Relaxed structures: Y5Sc3

One point defect at a time was put into Y5Sc3: Sc vacancy (next to 6 Sc and 6 Y); Sc interstitial. The perfect cell has 32 atoms. Its lattice was held, and the atoms relaxed.

A neutral Sc vacancy (next to 6 Sc and 6 Y) in Y5Sc3 (P4mm), 32-atom cell, relaxed in r2SCAN:
{"group": "Imm2", "cell": {"a": 9.964, "b": 9.964, "c": 19.329}, "sites": [["Sc", "2a", 0, 0, 0.3737], ["Sc", "2a", 0, 0, 0.878], ["Sc", "2b", 0, 0.5, 0.8785], ["Sc", "4c", 0.2336, 0, 0.7637], ["Sc", "4c", 0.2493, 0.5, 0.7638], ["Sc", "8e", 0.2274, 0.2642, 0.8769], ["Y", "2a", 0, 0, 0.1426], ["Y", "2a", 0, 0, 0.63], ["Y", "2b", 0, 0.5, 0.1365], ["Y", "2b", 0, 0.5, 0.6289], ["Y", "4c", 0.2437, 0.5, 0.4917], ["Y", "4c", 0.2485, 0.5, 0.9985], ["Y", "4d", 0, 0.2427, 0.003], ["Y", "4d", 0, 0.2475, 0.4928], ["Y", "4d", 0, 0.2538, 0.7573], ["Y", "4d", 0, 0.2756, 0.2793], ["Y", "8e", 0.2463, 0.2505, 0.1358]]}

A neutral Sc vacancy (next to 6 Sc and 6 Y) in Y5Sc3 (P4mm), 32-atom cell, relaxed in PBEsol:
{"group": "Imm2", "cell": {"a": 9.677, "b": 9.677, "c": 19.142}, "sites": [["Sc", "2a", 0, 0, 0.3773], ["Sc", "2a", 0, 0, 0.8782], ["Sc", "2b", 0, 0.5, 0.8784], ["Sc", "4c", 0.2383, 0, 0.7616], ["Sc", "4c", 0.2468, 0, 0.2621], ["Sc", "8e", 0.2357, 0.2618, 0.8782], ["Y", "2a", 0, 0, 0.1362], ["Y", "2a", 0, 0, 0.632], ["Y", "2b", 0, 0.5, 0.1352], ["Y", "2b", 0, 0.5, 0.6313], ["Y", "4c", 0.246, 0.5, 0.4966], ["Y", "4c", 0.2478, 0.5, 0.001], ["Y", "4d", 0, 0.2459, 0.0016], ["Y", "4d", 0, 0.2462, 0.4975], ["Y", "4d", 0, 0.2525, 0.7595], ["Y", "4d", 0, 0.2635, 0.2702], ["Y", "8e", 0.2486, 0.2496, 0.1343]]}

A neutral Sc interstitial in Y5Sc3 (P4mm), 32-atom cell, relaxed in r2SCAN:
{"group": "I4mm", "cell": {"a": 9.964, "c": 19.329}, "sites": [["Sc", "2a", 0, 0, 0.1298], ["Sc", "2a", 0, 0, 0.5109], ["Sc", "2a", 0, 0, 0.9878], ["Sc", "4b", 0, 0.5, 0.004], ["Sc", "8d", 0, 0.2469, 0.622], ["Sc", "8d", 0, 0.2863, 0.1245], ["Y", "2a", 0, 0, 0.275], ["Y", "2a", 0, 0, 0.741], ["Y", "4b", 0, 0.5, 0.252], ["Y", "8c", 0.2378, 0.2378, 0.0128], ["Y", "8c", 0.2398, 0.2398, 0.2415], ["Y", "8d", 0, 0.2513, 0.8748], ["Y", "8d", 0, 0.2531, 0.3877]]}

A neutral Sc interstitial in Y5Sc3 (P4mm), 32-atom cell, relaxed in PBEsol:
{"group": "I4mm", "cell": {"a": 9.677, "c": 19.142}, "sites": [["Sc", "2a", 0, 0, 0.1289], ["Sc", "2a", 0, 0, 0.5083], ["Sc", "2a", 0, 0, 0.9873], ["Sc", "4b", 0, 0.5, 0.0031], ["Sc", "8d", 0, 0.2437, 0.6235], ["Sc", "8d", 0, 0.2908, 0.1246], ["Y", "2a", 0, 0, 0.273], ["Y", "2a", 0, 0, 0.746], ["Y", "4b", 0, 0.5, 0.2528], ["Y", "8c", 0.2401, 0.2401, 0.0113], ["Y", "8c", 0.241, 0.241, 0.2429], ["Y", "8d", 0, 0.2525, 0.8765], ["Y", "8d", 0, 0.2531, 0.3848]]}
